Relaxed structures: TaNbMn2Ru4

Biaxial strain was applied to TaNbMn2Ru4 in the (0001) plane. Positive strain is tensile. Indices refer to the conventional cell of the ordered crystal (R-3m). On the cubic axes of the simpler crystal in which Nb and Ta aren't told apart, (0001) is of the type {111}. The atoms and the rest of the lattice relaxed, so that the only stress is the imposed one.

TaNbMn2Ru4 (R-3m), -1% biaxial strain in the (0001) plane, spin-polarized, relaxed in PBE (VASP):
{"group": "R-3m", "cell": {"a": 4.337, "c": 21.625}, "sites": [["Mn", "6c", 0, 0, 0.2499], ["Nb", "3b", 0, 0, 0.5], ["Ru", "6c", 0, 0, 0.1248], ["Ru", "6c", 0, 0, 0.375], ["Ta", "3a", 0, 0, 0]]}

TaNbMn2Ru4 (R-3m), -2% biaxial strain in the (0001) plane, spin-polarized, relaxed in PBE (VASP):
{"group": "R-3m", "cell": {"a": 4.293, "c": 21.81}, "sites": [["Mn", "6c", 0, 0, 0.2499], ["Nb", "3b", 0, 0, 0.5], ["Ru", "6c", 0, 0, 0.1247], ["Ru", "6c", 0, 0, 0.3751], ["Ta", "3a", 0, 0, 0]]}

TaNbMn2Ru4 (R-3m), -3% biaxial strain in the (0001) plane, spin-polarized, relaxed in PBE (VASP):
{"group": "R-3m", "cell": {"a": 4.249, "c": 22.017}, "sites": [["Mn", "6c", 0, 0, 0.2499], ["Nb", "3b", 0, 0, 0.5], ["Ru", "6c", 0, 0, 0.1245], ["Ru", "6c", 0, 0, 0.3753], ["Ta", "3a", 0, 0, 0]]}

TaNbMn2Ru4 (R-3m), -3% biaxial strain in the (0001) plane, other dimensions held, spin-polarized, relaxed in PBE (VASP):
{"group": "R-3m", "cell": {"a": 4.249, "c": 21.458}, "sites": [["Mn", "6c", 0, 0, 0.2499], ["Nb", "3b", 0, 0, 0.5], ["Ru", "6c", 0, 0, 0.1247], ["Ru", "6c", 0, 0, 0.3752], ["Ta", "3a", 0, 0, 0]]}
